Monoclinic RuSiTe4 from first principles

This crystal was modelled from PbTe2 (Pa-3) by replacing Pb by Si, then making a 1 + 1 superlattice of Si and Ru (001) planes.

Method
The geometry is from r2SCAN (VASP, 450 eV cutoff) under symmetry constraints. Values from PBEsol (VASP), the machine-learned potential PET-OMat-S and BEEF-vdW (VASP) follow a separate relaxation.

Computing times, on virtual CPUs of a shared AMD EPYC server
Method | k-points | One run
r2SCAN (VASP) | 5×5×5 | not given
r2SCAN (GPAW) | 5×5×5 | 4.4 min on 8 CPUs
PBEsol (VASP) | 5×5×5 | not given
BEEF-vdW (VASP) | 5×5×5 | not given
MS2 (GPAW) | 5×5×5 | 4.9 min on 8 CPUs
PET-OMat-S | n/a | under 1 s on 1 CPU
One run is the wall time to compute the 12-atom cell from scratch, at fixed geometry with those k-points, plus any analysis of its bands, orbitals and charges, which differs between methods.

BEEF-vdW is a GGA with nonlocal correlation for dispersion forces, fitted with surface chemistry in mind. The density of states is a broadened average over interpolated bands, and can be 20% or more from the value at the Fermi level itself.

Structure
The crystal is monoclinic (P21/c). Its primitive cell in POSCAR format:
RuSiTe4
1.0
6.6307 0 0
0 6.7388 -0.0974
0 -0.0991 6.7499
Te Ru Si
8 2 2
Direct
0.612 0.6143 0.3587
0.388 0.3857 0.6413
0.8651 0.3585 0.8926
0.1349 0.6415 0.1074
0.112 0.8857 0.6413
0.888 0.1143 0.3587
0.3651 0.1415 0.1074
0.6349 0.8585 0.8926
0 0 0
0.5 0.5 0
0.5 0 0.5
0 0.5 0.5

Stability
At 0 K, PET-OMat-S finds no imaginary vibration at the zone centre.

Properties
Property | Method and value
Formation energy (eV/atom) | r2SCAN gives −0.034, PBEsol gives −0.069, PET-OMat-S gives −0.048, BEEF-vdW gives 0.015
Volume per atom (Å³) | r2SCAN gives 25.13, PBEsol gives 24.03, PET-OMat-S gives 24.92, BEEF-vdW gives 25.87
Bulk modulus (GPa) | PET-OMat-S gives 58
Density of states within 0.4 eV of E_F (states/eV per atom) | r2SCAN gives 0.38, PBEsol gives 0.44, BEEF-vdW gives 0.42

It has no band gap in r2SCAN, and the states at the Fermi level are mainly Te p and Ru d.